Crystal record: Mn3Se2Te (P3m1)

Mn3Se2Te was built from Cu3Se2Te (P3m1; itself made from CuSe by substitution) by replacing Cu by Mn.

How was it computed?
The geometry is from PBEsol (VASP, 500 eV cutoff) under symmetry constraints.

Computing times, on virtual CPUs of a shared server
Method | k-points | One run
PBEsol (VASP) | 10×10×2 | 6 min on 16 CPUs
One run is the wall time to compute the 12-atom cell from scratch, at fixed geometry with those k-points, plus any analysis of its bands, orbitals and charges, which differs between methods.

An atom moved by 0.8 Å as the cell relaxed, so its bonds may not be those that it was built with. A machine-learned potential finds that this structure, once disturbed, distorts and gains at least 10 meV per atom. The density of states is a broadened average over interpolated bands, and can be 20% or more from the value at the Fermi level itself. The formation energy's elemental references include antiferromagnetic fcc Mn. The spins were started parallel, and another order may lie lower.

Where are the atoms?
The crystal is trigonal (P3m1). Its primitive cell in extended XYZ format, in Å:
12
Lattice="1.9655 -3.4044 0 1.9655 3.4044 0 0 0 20.3831" pbc="T T T"
Mn 0 0 3.697
Mn 1.966 -1.135 16.864
Mn 0 0 12.774
Mn 1.966 -1.135 2.422
Mn 1.966 -1.135 7.287
Mn 0 0 17.994
Se 1.966 -1.135 4.81
Se 1.966 1.135 11.934
Se 1.966 1.135 1.945
Se 1.966 1.135 8.133
Te 0 0 15.475
Te 1.966 1.135 18.964

What does the calculation predict?
Formation energy (eV/atom): PBEsol gives −0.020
Spin moment per atom (μB): PBEsol gives 1.57
Volume per atom (Å³): PBEsol gives 22.73
Density of states within 0.4 eV of E_F (states/eV per atom): PBEsol gives 0.72

It has no band gap in PBEsol, and the states at the Fermi level are mainly Mn d. The machine-learned potential SevenNet-l3i5 has no result, as it relaxes the crystal to another structure.